Relaxed structures: Na3MoO3F3

One point defect at a time was put into Na3MoO3F3: F vacancy; He interstitial. The perfect cell has 30 atoms. Its lattice was held, and the atoms relaxed.

Na3MoO3F3 (R3), relaxed in HSE06:
{"group": "R3", "cell": {"a": 5.62, "c": 14.715}, "sites": [["F", "9b", 0.0245, 0.7477, 0.3683], ["Mo", "3a", 0, 0, 0.2661], ["Na", "3a", 0, 0, 0.4913], ["Na", "3a", 0, 0, 0.7742], ["Na", "3a", 0, 0, 0.9929], ["O", "9b", 0.0762, 0.3673, 0.8833]]}

Na3MoO3F3 (R3), relaxed in r2SCAN+rVV10:
{"group": "R3", "cell": {"a": 5.565, "c": 14.408}, "sites": [["F", "9b", 0.0254, 0.7459, 0.3694], ["Mo", "3a", 0, 0, 0.2653], ["Na", "3a", 0, 0, 0.4923], ["Na", "3a", 0, 0, 0.775], ["Na", "3a", 0, 0, 0.9943], ["O", "9b", 0.0721, 0.3606, 0.8814]]}

A neutral F vacancy in Na3MoO3F3 (R3), 30-atom cell, spin-polarized, relaxed in HSE06:
29
Lattice="-5.6204 0 0 2.8102 -4.8674 0 0 0 14.7147" pbc="T T T"
F -1.941 -2.849 0.472
F -4.294 -1.769 0.464
F -2.176 -0.279 0.484
Na 0.011 -3.258 1.637
Na -2.832 -1.667 2.312
O -1.239 -4.743 3.194
O 1.766 -3.495 3.312
O -0.692 -1.53 3.265
Mo -0.049 -0.012 3.856
Na -0.065 -3.408 4.677
F -2.118 -3.616 5.497
F -1.481 -0.163 5.501
Na -2.671 -1.69 6.508
Na 2.751 -4.77 7.3
O -0.592 -4.653 8.056
O 1.554 -2.947 8.051
O -0.966 -1.941 8.098
Mo 0.003 -3.202 8.803
Na -2.808 -1.586 9.751
F 0.881 -4.428 10.273
F -1.476 -3.358 10.297
F 0.634 -1.867 10.311
Na -2.8 -4.849 11.421
Na 0.012 -3.232 12.151
O -3.392 -3.077 12.956
O -1.237 -1.402 12.964
O -3.76 -0.372 12.962
Mo -2.798 -1.62 13.7
Na -5.61 -0.003 14.631

A neutral F vacancy in Na3MoO3F3 (R3), 30-atom cell, spin-polarized, relaxed in PBEsol:
29
Lattice="-5.6144 0 0 2.8072 -4.8622 0 0 0 14.6079" pbc="T T T"
F -1.934 -2.848 0.491
F -4.285 -1.764 0.486
F -2.169 -0.277 0.499
Na 0.016 -3.253 1.626
Na -2.807 -1.653 2.317
O -1.207 -4.719 3.183
O -0.646 -1.534 3.236
O 1.77 -3.497 3.27
Mo -0.03 0 3.848
Na -0.045 -3.365 4.707
F -2.135 -3.587 5.443
F -1.472 -0.159 5.444
Na -2.717 -1.659 6.451
Na 2.75 -4.78 7.26
O -0.601 -4.681 7.972
O 1.553 -2.941 7.962
O -0.994 -1.943 8.01
Mo -0.01 -3.209 8.732
Na -2.815 -1.593 9.649
F 0.876 -4.436 10.199
F -1.489 -3.363 10.224
F 0.625 -1.872 10.235
Na -2.804 -4.852 11.329
Na 0.009 -3.236 12.061
O -3.393 -3.096 12.864
O -1.219 -1.399 12.868
O -3.772 -0.365 12.865
Mo -2.796 -1.622 13.612
Na -5.602 -0.005 14.517

A neutral F vacancy in Na3MoO3F3 (R3), 30-atom cell, spin-polarized, relaxed in r2SCAN:
29
Lattice="-5.5908 0 0 2.7954 -4.8418 0 0 0 14.5413" pbc="T T T"
F -1.917 -2.844 0.487
F -4.275 -1.762 0.484
F -2.157 -0.269 0.497
Na 0.019 -3.242 1.627
Na -2.794 -1.651 2.285
O -1.187 -4.708 3.158
O -0.661 -1.536 3.215
O 1.77 -3.468 3.263
Mo -0.022 -0.008 3.821
Na -0.044 -3.357 4.668
F -2.104 -3.565 5.439
F -1.478 -0.146 5.439
Na -2.707 -1.653 6.414
Na 2.734 -4.755 7.213
O -0.606 -4.664 7.939
O 1.549 -2.928 7.93
O -0.997 -1.927 7.982
Mo -0.013 -3.194 8.689
Na -2.806 -1.586 9.625
F 0.873 -4.421 10.162
F -1.491 -3.35 10.189
F 0.623 -1.857 10.199
Na -2.794 -4.831 11.283
Na 0.008 -3.222 12.001
O -3.381 -3.088 12.796
O -1.209 -1.393 12.799
O -3.76 -0.359 12.798
Mo -2.784 -1.616 13.538
Na -5.577 -0.006 14.46

A neutral F vacancy in Na3MoO3F3 (R3), 30-atom cell, spin-polarized, relaxed in r2SCAN+rVV10:
29
Lattice="-5.5654 0 0 2.7827 -4.8198 0 0 0 14.4076" pbc="T T T"
F -1.899 -2.833 0.487
F -4.256 -1.756 0.488
F -2.144 -0.262 0.497
Na 0.025 -3.227 1.619
Na -2.77 -1.64 2.271
O -1.161 -4.682 3.132
O 1.771 -3.443 3.233
O -0.647 -1.533 3.182
Mo -0.011 -0.006 3.789
Na -0.031 -3.326 4.65
F -2.09 -3.545 5.398
F -1.471 -0.143 5.393
Na -2.721 -1.637 6.336
Na 2.718 -4.739 7.162
O 1.536 -2.91 7.837
O -0.612 -4.657 7.853
O -1.013 -1.92 7.896
Mo -0.023 -3.183 8.599
Na -2.799 -1.582 9.54
F 0.871 -4.405 10.066
F -1.493 -3.341 10.098
F 0.614 -1.847 10.104
Na -2.785 -4.813 11.177
Na 0.007 -3.211 11.896
O -3.368 -3.084 12.671
O -1.195 -1.385 12.672
O -3.749 -0.355 12.671
Mo -2.771 -1.609 13.409
Na -5.549 -0.007 14.337

A neutral He interstitial in Na3MoO3F3 (R3), 30-atom cell, relaxed in HSE06:
31
Lattice="-5.6204 0 0 2.8102 -4.8674 0 0 0 14.7147" pbc="T T T"
F -2.02 -2.875 0.547
F -4.294 -1.705 0.548
F -2.144 -0.321 0.549
Na -0.009 -3.256 1.641
Na -2.819 -1.634 2.342
O -1.254 -4.673 3.208
O 1.839 -3.628 3.206
O -0.612 -1.472 3.207
Mo -0.01 -0.012 3.931
Na -0.01 -3.256 4.825
F -2.179 -3.533 5.433
F -4.787 -1.24 5.435
F -1.497 -0.129 5.433
Na -2.82 -1.633 6.479
Na -0.01 -0.01 7.234
O -0.608 -4.715 8.069
O 1.554 -3.042 8.07
O -0.975 -2.006 8.07
Mo -0.01 -3.254 8.795
Na -2.82 -1.632 9.693
F 0.846 -4.481 10.298
F -1.499 -3.383 10.298
F 0.624 -1.901 10.298
Na -0.01 -0.01 11.401
Na -0.01 -3.255 12.051
O -3.398 -3.092 12.995
O -1.266 -1.404 12.995
O -3.794 -0.402 12.996
Mo -2.82 -1.633 13.74
He -0.006 -3.258 14.137
Na -0.01 -0.011 14.609

A neutral He interstitial in Na3MoO3F3 (R3), 30-atom cell, relaxed in PBEsol:
31
Lattice="-5.6144 0 0 2.8072 -4.8622 0 0 0 14.6079" pbc="T T T"
F -2.017 -2.873 0.551
F -4.291 -1.703 0.551
F -2.141 -0.319 0.551
Na -0.009 -3.253 1.636
Na -2.816 -1.632 2.345
O -1.237 -4.657 3.172
O 1.82 -3.614 3.17
O -0.611 -1.488 3.17
Mo -0.01 -0.011 3.905
Na -0.01 -3.253 4.797
F -2.179 -3.527 5.4
F -4.78 -1.238 5.402
F -1.496 -0.131 5.399
Na -2.817 -1.631 6.434
Na -0.01 -0.01 7.2
O -0.605 -4.729 7.993
O 1.568 -3.027 7.993
O -0.992 -1.997 7.993
Mo -0.01 -3.251 8.728
Na -2.817 -1.631 9.625
F 0.852 -4.475 10.223
F -1.499 -3.386 10.223
F 0.619 -1.895 10.223
Na -0.01 -0.011 11.326
Na -0.009 -3.252 11.971
O -3.401 -3.106 12.889
O -1.247 -1.401 12.889
O -3.801 -0.388 12.889
Mo -2.816 -1.632 13.645
He -0.009 -3.253 14.046
Na -0.009 -0.011 14.505

A neutral He interstitial in Na3MoO3F3 (R3), 30-atom cell, relaxed in r2SCAN:
31
Lattice="-5.5908 0 0 2.7954 -4.8418 0 0 0 14.5413" pbc="T T T"
F -2.006 -2.867 0.557
F -4.282 -1.695 0.557
F -2.128 -0.31 0.557
Na -0.01 -3.238 1.621
Na -2.805 -1.624 2.325
O -1.226 -4.638 3.15
O 1.81 -3.592 3.152
O -0.614 -1.486 3.151
Mo -0.01 -0.011 3.877
Na -0.01 -3.239 4.775
F -2.164 -3.504 5.381
F -4.752 -1.24 5.38
F -1.497 -0.13 5.382
Na -2.805 -1.625 6.41
Na -0.009 -0.012 7.153
O -0.608 -4.716 7.957
O 1.568 -3.02 7.957
O -0.988 -1.983 7.956
Mo -0.009 -3.24 8.683
Na -2.805 -1.625 9.587
F 0.85 -4.465 10.188
F -1.501 -3.37 10.188
F 0.623 -1.881 10.187
Na -0.009 -0.011 11.274
Na -0.009 -3.238 11.914
O -3.39 -3.098 12.827
O -1.237 -1.395 12.826
O -3.788 -0.381 12.827
Mo -2.805 -1.624 13.575
He -0.012 -3.237 13.977
Na -0.009 -0.011 14.443

A neutral He interstitial in Na3MoO3F3 (R3), 30-atom cell, relaxed in r2SCAN+rVV10:
31
Lattice="-5.5654 0 0 2.7827 -4.8198 0 0 0 14.4076" pbc="T T T"
F -1.996 -2.858 0.559
F -4.265 -1.687 0.559
F -2.116 -0.307 0.559
Na -0.01 -3.223 1.607
Na -2.793 -1.617 2.317
O -1.212 -4.613 3.112
O 1.795 -3.569 3.114
O -0.612 -1.486 3.113
Mo -0.009 -0.01 3.836
Na -0.009 -3.223 4.74
F -2.153 -3.485 5.336
F -4.726 -1.236 5.334
F -1.493 -0.13 5.337
Na -2.792 -1.617 6.35
Na -0.009 -0.012 7.097
O -0.606 -4.703 7.872
O 1.568 -3.002 7.872
O -0.991 -1.97 7.872
Mo -0.01 -3.225 8.596
Na -2.792 -1.618 9.508
F 0.851 -4.447 10.096
F -1.499 -3.358 10.096
F 0.619 -1.868 10.096
Na -0.009 -0.011 11.172
Na -0.01 -3.224 11.809
O -3.379 -3.091 12.7
O -1.223 -1.389 12.701
O -3.775 -0.373 12.7
Mo -2.792 -1.617 13.447
He -0.009 -3.224 13.855
Na -0.01 -0.011 14.319
